Relaxed structures: AgCuSn

The amount of Zn in AgCuSn was varied, by putting it in place of one Sn atom in cells of 30 and 12 atoms. In each cell the atoms and the lattice relaxed.

Zn substituting for Sn in AgCuSn (I4/mmm), 10% Zn, relaxed in r2SCAN (VASP):
{"group": "I4", "cell": {"a": 9.244, "c": 12.718}, "sites": [["Ag", "2a", 0, 0, 0.4555], ["Ag", "2a", 0, 0, 0.7356], ["Ag", "8c", 0.0953, 0.2864, 0.2383], ["Ag", "8c", 0.0978, 0.3014, 0.9648], ["Cu", "4b", 0, 0.5, 0.1033], ["Cu", "8c", 0.0995, 0.798, 0.6014], ["Cu", "8c", 0.1003, 0.8028, 0.0989], ["Sn", "2a", 0, 0, 0.9564], ["Sn", "8c", 0.0999, 0.3011, 0.7429], ["Sn", "8c", 0.1002, 0.2977, 0.4586], ["Zn", "2a", 0, 0, 0.2258]]}

Zn substituting for Sn in AgCuSn (I4/mmm), 10% Zn, relaxed in PBEsol (VASP):
{"group": "I4", "cell": {"a": 9.108, "c": 12.683}, "sites": [["Ag", "2a", 0, 0, 0.4535], ["Ag", "2a", 0, 0, 0.7356], ["Ag", "8c", 0.0969, 0.288, 0.2356], ["Ag", "8c", 0.099, 0.3021, 0.9677], ["Cu", "4b", 0, 0.5, 0.1038], ["Cu", "8c", 0.098, 0.8015, 0.6007], ["Cu", "8c", 0.0999, 0.8017, 0.0991], ["Sn", "2a", 0, 0, 0.9529], ["Sn", "8c", 0.0987, 0.3015, 0.7487], ["Sn", "8c", 0.1007, 0.2985, 0.4529], ["Zn", "2a", 0, 0, 0.2313]]}

Zn substituting for Sn in AgCuSn (I4/mmm), 25% Zn, relaxed in r2SCAN (VASP) (doubtful):
12
Lattice="4.1334 4.1334 0 4.096 -4.096 0 -2.0667 -2.0667 -6.2621" pbc="T T T"
Cu 2.104 -3.915 -6.24
Cu 3.915 -2.104 -6.24
Cu 0.181 -1.992 -6.24
Cu 1.992 -0.181 -6.24
Zn 4.115 0.019 -4.739
Ag 2.067 2.067 -4.71
Ag 2.048 -2.048 -4.352
Sn 0 0 -4.315
Ag 4.115 0.019 -2.039
Sn 2.067 2.067 -1.906
Sn 2.048 -2.048 -1.626
Ag 0 0 -1.45

Zn substituting for Sn in AgCuSn (I4/mmm), 25% Zn, relaxed in PBEsol (VASP):
12
Lattice="4.0343 4.0343 0 4.0359 -4.0359 0 -2.0171 -2.0171 -6.3206" pbc="T T T"
Cu 2.058 -3.876 -6.299
Cu 3.876 -2.058 -6.299
Cu 0.16 -1.978 -6.299
Cu 1.978 -0.16 -6.299
Zn 4.035 -0.001 -4.698
Ag 2.017 2.017 -4.733
Ag 2.018 -2.018 -4.434
Sn 0 0 -4.329
Ag 4.035 -0.001 -2.006
Sn 2.017 2.017 -1.949
Sn 2.018 -2.018 -1.739
Ag 0 0 -1.483
